Relaxed structures: MgZn3Hf4N8

In MgZn3Hf4N8, every Zn atom was replaced by Cu or Cd. Each began in the structure of MgZn3Hf4N8, and the atoms and the lattice relaxed within its symmetry.

MgZn3Hf4N8 (C2), relaxed in PBEsol (VASP):
{"group": "C2", "cell": {"a": 6.664, "b": 9.665, "c": 6.663, "beta": 90.06}, "sites": [["Hf", "2a", 0, 0.501, 0], ["Hf", "2b", 0, 0.999, 0.5], ["Hf", "4c", 0.2494, 0.75, 0.2543], ["Mg", "2a", 0, 0.0001, 0], ["N", "4c", 0.0016, 0.8737, 0.2544], ["N", "4c", 0.0026, 0.3755, 0.7521], ["N", "4c", 0.2458, 0.6267, 0.0059], ["N", "4c", 0.2478, 0.1241, 0.4984], ["Zn", "2b", 0, 0.5, 0.5], ["Zn", "4c", 0.2495, 0.25, 0.2474]]}

MgCd3Hf4N8 (C2), relaxed in PBEsol (VASP):
{"group": "C2", "cell": {"a": 6.989, "b": 9.778, "c": 6.989, "beta": 90.01}, "sites": [["Cd", "2a", 0, 0.0006, 0], ["Cd", "4c", 0.2459, 0.75, 0.744], ["Hf", "2a", 0, 0.5002, 0], ["Hf", "2b", 0, 0.9997, 0.5], ["Hf", "4c", 0.2488, 0.7501, 0.2517], ["Mg", "2b", 0, 0.4994, 0.5], ["N", "4c", 0.0181, 0.1261, 0.7304], ["N", "4c", 0.0204, 0.6178, 0.2437], ["N", "4c", 0.2309, 0.3732, 0.9834], ["N", "4c", 0.2431, 0.8828, 0.4782]]}

MgCd3Hf4N8 (C2), relaxed in r2SCAN (VASP):
{"group": "C2", "cell": {"a": 7.032, "b": 9.793, "c": 7.033, "beta": 90.01}, "sites": [["Cd", "2a", 0, 0.0007, 0], ["Cd", "4c", 0.2459, 0.75, 0.7446], ["Hf", "2a", 0, 0.5001, 0], ["Hf", "2b", 0, 0.9998, 0.5], ["Hf", "4c", 0.2492, 0.7501, 0.2525], ["Mg", "2b", 0, 0.4994, 0.5], ["N", "4c", 0.0191, 0.1261, 0.7291], ["N", "4c", 0.0218, 0.6173, 0.2436], ["N", "4c", 0.2297, 0.3731, 0.9815], ["N", "4c", 0.2429, 0.8834, 0.4776]]}

MgCd3Hf4N8 (C2), held on the lattice of MgZn3Hf4N8, relaxed in HSE06 (VASP):
{"group": "C2", "cell": {"a": 6.704, "b": 9.695, "c": 6.704, "beta": 90.04}, "sites": [["Cd", "2b", 0, 0.4992, 0.5], ["Cd", "4c", 0.2433, 0.75, 0.7586], ["Hf", "2a", 0, 0.4997, 0], ["Hf", "2b", 0, 0.0004, 0.5], ["Hf", "4c", 0.2488, 0.7499, 0.2478], ["Mg", "2a", 0, 0.0007, 0], ["N", "4c", 0.0146, 0.373, 0.767], ["N", "4c", 0.0191, 0.8838, 0.2515], ["N", "4c", 0.2336, 0.1278, 0.513], ["N", "4c", 0.2477, 0.6155, 0.0204]]}

MgCd3Hf4N8 (C2), held on the lattice of MgZn3Hf4N8, relaxed in PBEsol (VASP):
{"group": "C2", "cell": {"a": 6.664, "b": 9.665, "c": 6.663, "beta": 90.06}, "sites": [["Cd", "2b", 0, 0.4993, 0.5], ["Cd", "4c", 0.2422, 0.75, 0.7616], ["Hf", "2a", 0, 0.4995, 0], ["Hf", "2b", 0, 0.0005, 0.5], ["Hf", "4c", 0.2481, 0.7499, 0.2496], ["Mg", "2a", 0, 0.0007, 0], ["N", "4c", 0.0131, 0.3725, 0.7653], ["N", "4c", 0.0177, 0.8841, 0.2505], ["N", "4c", 0.235, 0.1282, 0.509], ["N", "4c", 0.2489, 0.6153, 0.0213]]}

MgCd3Hf4N8 (C2), held on the lattice of MgZn3Hf4N8, relaxed in r2SCAN (VASP):
{"group": "C2", "cell": {"a": 6.69, "b": 9.689, "c": 6.691, "beta": 90.05}, "sites": [["Cd", "2b", 0, 0.499, 0.5], ["Cd", "4c", 0.2416, 0.7499, 0.7595], ["Hf", "2a", 0, 0.4996, 0], ["Hf", "2b", 0, 0.0005, 0.5], ["Hf", "4c", 0.2489, 0.7499, 0.2478], ["Mg", "2a", 0, 0.0008, 0], ["N", "4c", 0.0134, 0.3726, 0.7667], ["N", "4c", 0.0194, 0.8846, 0.2504], ["N", "4c", 0.234, 0.1281, 0.5122], ["N", "4c", 0.2489, 0.6149, 0.0205]]}
